Crystal record: Pd2Cu2InSnBi2 (P3m1)

Pd2Cu2InSnBi2 was derived from AuCuSnBi (P3m1; itself made from SnCu by substitution) by replacing Au by Pd, then making a 1 + 1 superlattice of Sn and In (0001) planes.

We optimised the atoms and lattice with plane-wave r2SCAN in VASP, keeping the symmetry. For comparison we relaxed it with PBEsol (VASP) and the machine-learned potential PET-MAD-S 1.6.

Computing times, on virtual CPUs of a shared Intel Xeon server
Method | k-points | One run
r2SCAN (VASP) | 11×11×4 | not given
r2SCAN (GPAW) | 11×11×4 | 5.4 min on 8 CPUs
PBEsol (VASP) | 11×11×4 | not given
r2SCAN+rVV10 (VASP) | 11×11×4 | not given
PET-MAD-S 1.6 | n/a | under 1 s on 1 CPU
One run is the wall time to compute the 8-atom cell from scratch, at fixed geometry with those k-points, plus any analysis of its bands, orbitals and charges, which differs between methods.

The density of states is a broadened average over interpolated bands, and can be 20% or more from the value at the Fermi level itself.

The crystal is trigonal (P3m1). Its primitive cell in POSCAR format:
Pd2Cu2InSnBi2
1.0
4.2162 0 0
-2.1081 3.6513 0
0 0 10.7445
Cu In Sn Pd Bi
2 1 1 2 2
Direct
0 0 0.4985
0 0 0.9981
0.3333 0.6667 0.3754
0.3333 0.6667 0.8744
0 0 0.2549
0 0 0.755
0.6667 0.3333 0.1235
0.6667 0.3333 0.6201

Formation energy (eV/atom): r2SCAN gives −0.169, PBEsol gives −0.192, PET-MAD-S 1.6 gives −0.170
Volume per atom (Å³): r2SCAN gives 20.68, PBEsol gives 20.22, PET-MAD-S 1.6 gives 20.57
Bulk modulus (GPa): PET-MAD-S 1.6 gives 87
Density of states within 0.4 eV of E_F (states/eV per atom): r2SCAN gives 0.36, PBEsol gives 0.37

It has no band gap in r2SCAN.

At 0 K, PET-MAD-S 1.6 finds no imaginary vibration in a supercell of 32 atoms.